SnPbGe2 (Pmm2)

This crystal was built from SnSiGe2 (Pmm2; itself made from Si by substitution) by replacing Si by Pb.

Method
PBEsol: plane-wave DFT (our DFT code), gave the structure
MACE-MPA-0: machine-learned potential, relaxed for itself
PBE: plane-wave DFT (VASP), relaxed for itself

Computing times, on virtual CPUs of a shared Intel Xeon (Granite Rapids) server
Method | k-points | One run
PBEsol (our DFT code) | 9×9×7 | 1.7 min on 1 CPU
PBE (VASP) | 9×9×7 | not given
r2SCAN (GPAW) | 9×9×7 | not given
HSE06 (VASP) | 5×5×4 | not given
MACE-MPA-0 | n/a | under 1 s on 1 CPU
One run is the wall time to compute the 4-atom cell from scratch, at fixed geometry with those k-points, plus any analysis of its bands, orbitals and charges, which differs between methods.

The density of states is a broadened average over interpolated bands, and can be 20% or more from the value at the Fermi level itself. PBEsol: This metal's shear constants change too much with the k-mesh or smearing to give. The Fermi velocity is from interpolated bands, which at times puts it 10 to 20% too low.

Properties
Property | Method and value
Formation energy (eV/atom) | PBEsol gives 0.184, MACE-MPA-0 gives 0.171, PBE gives 0.169
Volume per atom (Å³) | PBEsol gives 30.02, MACE-MPA-0 gives 30.54, PBE gives 31.86
Bulk modulus (GPa) | PBEsol gives 46, MACE-MPA-0 gives 37
Density of states at E_F (states/eV per atom) | PBEsol gives 0.19, PBE gives 0.22
Highest phonon at Γ (cm⁻¹) | PBEsol gives 220, MACE-MPA-0 gives 205
Mean Fermi velocity (10⁵ m/s) | PBEsol gives 5.4, PBE gives 5.4

It has no band gap in PBEsol, and the states at the Fermi level are mainly Ge p, Sn p and Pb p.

Stability
At 0 K, PBEsol finds no imaginary vibration at the zone centre. In PBEsol it is unstable against its elements.

Structure
The crystal is orthorhombic (Pmm2). Its primitive cell in POSCAR format:
SnPbGe2
1.0
4.303 0 0
0 4.4082 0
0 0 6.3312
Pb Ge Sn
1 2 1
Direct
0 0.5 0.2703
0.5 0 0.7354
0 0 0.5219
0.5 0.5 0.9723